Relaxed structures: PbSnO2

In PbSnO2, every Pb atom was replaced by Ca, Ge, Sr or Ba. Each began in the structure of PbSnO2, and the atoms and the lattice relaxed within its symmetry.

PbSnO2 (P4mm), relaxed in LDA (GPAW):
{"group": "P4mm", "cell": {"a": 3.827, "c": 4.76}, "sites": [["O", "2c", 0, 0.5, 0.9855], ["Pb", "1b", 0.5, 0.5, 0.2597], ["Sn", "1a", 0, 0, 0.7692]]}

BaSnO2 (P4mm), relaxed in rev-vdW-DF2 (VASP):
{"group": "P4mm", "cell": {"a": 4.293, "c": 3.973}, "sites": [["Ba", "1b", 0.5, 0.5, 0.334], ["O", "2c", 0, 0.5, 0.9425], ["Sn", "1a", 0, 0, 0.7809]]}

BaSnO2 (P4mm), relaxed in LDA (GPAW):
{"group": "P4mm", "cell": {"a": 4.206, "c": 3.902}, "sites": [["Ba", "1b", 0.5, 0.5, 0.3444], ["O", "2c", 0, 0.5, 0.9361], ["Sn", "1a", 0, 0, 0.7835]]}

BaSnO2 (P4mm), held on the lattice of PbSnO2, relaxed in rev-vdW-DF2 (VASP):
{"group": "P4mm", "cell": {"a": 3.921, "c": 4.938}, "sites": [["Ba", "1b", 0.5, 0.5, 0.2877], ["O", "2c", 0, 0.5, 0.9656], ["Sn", "1a", 0, 0, 0.7811]]}
